Relaxed structures: ZnSb2O4

In ZnSb2O4, one Zn atom in 4 was replaced by B, Al or Mn. All runs used one cell of 28 atoms, in which the atoms and the lattice relaxed.

B substituting for Zn in ZnSb2O4 (P42/mbc), 1 in 4, relaxed in PBE:
28
Lattice="0.0761 0.1455 5.9112 8.4263 -0.2597 0.1066 -0.2556 8.5785 0.2119" pbc="T T T"
O 1.106 3.463 0.231
O 7.009 4.716 0.224
Sb 1.371 1.502 0.3
Sb 5.354 2.821 0.294
O 4.817 0.763 0.648
O 1.207 5.976 1.381
O 6.791 2.525 1.708
O 6.262 7.142 1.736
Zn 8.296 4.078 1.796
B 4.039 0.475 1.872
O 2.775 1.422 1.854
O 3.329 7.67 2.228
Sb 5.546 5.768 3.033
O 4.839 0.933 3.068
Sb 6.903 1.109 3.1
O 0.735 2.977 3.099
Sb 1.528 7.204 3.117
Sb 2.719 3.126 3.227
O 7.396 5.129 3.31
O 1.695 5.391 4.129
Zn 8.252 3.89 4.673
O 5.607 7.075 4.693
Zn 4.366 0.077 4.84
O 2.807 1.79 4.776
O 6.753 2.298 4.762
O 2.546 7.549 5.108
Sb 2.719 5.698 5.917
Sb 7.231 6.844 5.932

Mn substituting for Zn in ZnSb2O4 (P42/mbc), 1 in 4, spin-polarized, relaxed in PBE:
{"group": "C222", "cell": {"a": 12.313, "b": 12.356, "c": 6.091}, "sites": [["Mn", "2a", 0, 0, 0], ["O", "4e", 0.1819, 0, 0], ["O", "4f", 0.1824, 0, 0.5], ["O", "4g", 0, 0.3182, 0], ["O", "4h", 0, 0.3209, 0.5], ["O", "8l", 0.0207, 0.1173, 0.7463], ["O", "8l", 0.115, 0.4791, 0.2496], ["Sb", "8l", 0.0773, 0.2433, 0.2518], ["Sb", "8l", 0.241, 0.4227, 0.7498], ["Zn", "2b", 0, 0.5, 0], ["Zn", "2c", 0, 0.5, 0.5], ["Zn", "2d", 0, 0, 0.5]]}
